Triclinic Sc2Al3SiGe from first principles

This crystal was modelled from Sc2Al3Ge2 (C2/m) by replacing 50% of the Ge by Si in an ordered pattern, then rearranging the Si and Ge atoms into a pattern of space group P-1.

How was it computed?
The geometry is from r2SCAN (our DFT code, 500 eV cutoff) under symmetry constraints. Values from the machine-learned potential SevenNet-l3i5 follow a separate relaxation.

Computing times, on virtual CPUs of a shared Intel Xeon server
Method | k-points | One run
r2SCAN (our DFT code) | 6×5×5 | 72 s on 6 CPUs
r2SCAN (VASP) | 6×5×5 | not given
OFR2 (VASP) | 6×5×5 | not given
r2SCAN+D3(BJ) (our DFT code) | 6×5×5 | 2.1 min on 2 CPUs
HSE06 (our DFT code) | 6×5×5 | 4.3 min on 6 CPUs
SevenNet-l3i5 | n/a | 1.4 s on 1 CPU
One run is the wall time to compute the 14-atom cell from scratch, at fixed geometry with those k-points, plus any analysis of its bands, orbitals and charges, which differs between methods.

The density of states is a broadened average over interpolated bands, and can be 20% or more from the value at the Fermi level itself. The k-mesh alone can make changes of about 3% in the density of states, so its trend here is hardly resolved.

Where are the atoms?
The crystal is triclinic, P-1 (No. 2), with a = 5.222 Å, b = 7.531 Å, c = 7.532 Å, α = 117.2°, β = 108.3°, γ = 94.3°. Its sites are Al 1a (0, 0, 0), 1g (0, 1/2, 1/2), 2i (0.607, 0.088, 0.219), 2i (0.393, 0.416, 0.284); Sc 2i (0.231, 0.148, 0.465), 2i (0.773, 0.350, 0.034); Si 2i (0.201, 0.731, 0.369); Ge 2i (0.201, 0.235, 0.866).

What does the calculation predict?
Property | r2SCAN | SevenNet-l3i5
Formation energy (eV/atom) | −0.537 | −0.519
Volume per atom (Å³) | 17.25 | 17.56
Bulk modulus (GPa) | n/a | 86
Density of states within 0.4 eV of E_F (states/eV per atom) | 0.29 | n/a

It has no band gap in r2SCAN. It has none in HSE06 either.

What is known of its stability?
At 0 K, SevenNet-l3i5 finds no imaginary vibration in a supercell of 28 atoms.